Relaxed structures: AgGa

In AgGa, every Ag atom was replaced by Fe, Ni or Rh. Each began in the structure of AgGa, and the atoms and the lattice relaxed within its symmetry.

AgGa (Pm-3m), unstable to distortion according to a learned potential, relaxed in r2SCAN (VASP):
{"group": "Pm-3m", "cell": {"a": 3.261}, "sites": [["Ag", "1a", 0, 0, 0], ["Ga", "1b", 0.5, 0.5, 0.5]]}

AgGa (Pm-3m), unstable to distortion according to a learned potential, relaxed in GAM (VASP):
{"group": "Pm-3m", "cell": {"a": 3.322}, "sites": [["Ag", "1a", 0, 0, 0], ["Ga", "1b", 0.5, 0.5, 0.5]]}

AgGa (Pm-3m), unstable to distortion according to a learned potential, relaxed in rev-vdW-DF2 (VASP):
{"group": "Pm-3m", "cell": {"a": 3.277}, "sites": [["Ag", "1a", 0, 0, 0], ["Ga", "1b", 0.5, 0.5, 0.5]]}

AgGa (Pm-3m), unstable to distortion according to a learned potential, relaxed in rSCAN (GPAW):
{"group": "Pm-3m", "cell": {"a": 3.255}, "sites": [["Ag", "1a", 0, 0, 0], ["Ga", "1b", 0.5, 0.5, 0.5]]}

AgGa (Pm-3m), unstable to distortion according to a learned potential, relaxed in LDA (SIESTA):
{"group": "Pm-3m", "cell": {"a": 3.203}, "sites": [["Ag", "1a", 0, 0, 0], ["Ga", "1b", 0.5, 0.5, 0.5]]}

FeGa (Pm-3m), spin-polarized, relaxed in GAM (VASP):
{"group": "Pm-3m", "cell": {"a": 2.964}, "sites": [["Fe", "1a", 0, 0, 0], ["Ga", "1b", 0.5, 0.5, 0.5]]}

FeGa (Pm-3m), spin-polarized, relaxed in rev-vdW-DF2 (VASP):
{"group": "Pm-3m", "cell": {"a": 2.873}, "sites": [["Fe", "1a", 0, 0, 0], ["Ga", "1b", 0.5, 0.5, 0.5]]}

FeGa (Pm-3m), spin-polarized, relaxed in rSCAN (GPAW):
{"group": "Pm-3m", "cell": {"a": 2.94}, "sites": [["Fe", "1a", 0, 0, 0], ["Ga", "1b", 0.5, 0.5, 0.5]]}

NiGa (Pm-3m), relaxed in r2SCAN (VASP):
{"group": "Pm-3m", "cell": {"a": 2.878}, "sites": [["Ga", "1b", 0.5, 0.5, 0.5], ["Ni", "1a", 0, 0, 0]]}

NiGa (Pm-3m), relaxed in GAM (VASP):
{"group": "Pm-3m", "cell": {"a": 2.91}, "sites": [["Ga", "1b", 0.5, 0.5, 0.5], ["Ni", "1a", 0, 0, 0]]}

NiGa (Pm-3m), relaxed in rev-vdW-DF2 (VASP):
{"group": "Pm-3m", "cell": {"a": 2.895}, "sites": [["Ga", "1b", 0.5, 0.5, 0.5], ["Ni", "1a", 0, 0, 0]]}

NiGa (Pm-3m), relaxed in rSCAN (GPAW):
{"group": "Pm-3m", "cell": {"a": 2.876}, "sites": [["Ga", "1b", 0.5, 0.5, 0.5], ["Ni", "1a", 0, 0, 0]]}

NiGa (Pm-3m), relaxed in LDA (SIESTA):
{"group": "Pm-3m", "cell": {"a": 2.851}, "sites": [["Ga", "1b", 0.5, 0.5, 0.5], ["Ni", "1a", 0, 0, 0]]}

RhGa (Pm-3m), relaxed in GAM (VASP):
{"group": "Pm-3m", "cell": {"a": 3.033}, "sites": [["Ga", "1b", 0.5, 0.5, 0.5], ["Rh", "1a", 0, 0, 0]]}

RhGa (Pm-3m), relaxed in rev-vdW-DF2 (VASP):
{"group": "Pm-3m", "cell": {"a": 3.017}, "sites": [["Ga", "1b", 0.5, 0.5, 0.5], ["Rh", "1a", 0, 0, 0]]}

RhGa (Pm-3m), relaxed in rSCAN (GPAW):
{"group": "Pm-3m", "cell": {"a": 3.005}, "sites": [["Ga", "1b", 0.5, 0.5, 0.5], ["Rh", "1a", 0, 0, 0]]}

FeGa (Pm-3m), held on the lattice of AgGa, spin-polarized, relaxed in r2SCAN (VASP):
{"group": "Pm-3m", "cell": {"a": 3.261}, "sites": [["Fe", "1a", 0, 0, 0], ["Ga", "1b", 0.5, 0.5, 0.5]]}

FeGa (Pm-3m), held on the lattice of AgGa, spin-polarized, relaxed in PBEsol (Quantum ESPRESSO):
{"group": "Pm-3m", "cell": {"a": 3.229}, "sites": [["Fe", "1a", 0, 0, 0], ["Ga", "1b", 0.5, 0.5, 0.5]]}

FeGa (Pm-3m), held on the lattice of AgGa, spin-polarized, relaxed in GAM (VASP):
{"group": "Pm-3m", "cell": {"a": 3.321}, "sites": [["Fe", "1a", 0, 0, 0], ["Ga", "1b", 0.5, 0.5, 0.5]]}

FeGa (Pm-3m), held on the lattice of AgGa, spin-polarized, relaxed in rev-vdW-DF2 (VASP):
{"group": "Pm-3m", "cell": {"a": 3.277}, "sites": [["Fe", "1a", 0, 0, 0], ["Ga", "1b", 0.5, 0.5, 0.5]]}

FeGa (Pm-3m), held on the lattice of AgGa, spin-polarized, relaxed in rSCAN (GPAW):
{"group": "Pm-3m", "cell": {"a": 3.255}, "sites": [["Fe", "1a", 0, 0, 0], ["Ga", "1b", 0.5, 0.5, 0.5]]}

FeGa (Pm-3m), held on the lattice of AgGa, spin-polarized, relaxed in LDA (SIESTA):
{"group": "Pm-3m", "cell": {"a": 3.203}, "sites": [["Fe", "1a", 0, 0, 0], ["Ga", "1b", 0.5, 0.5, 0.5]]}
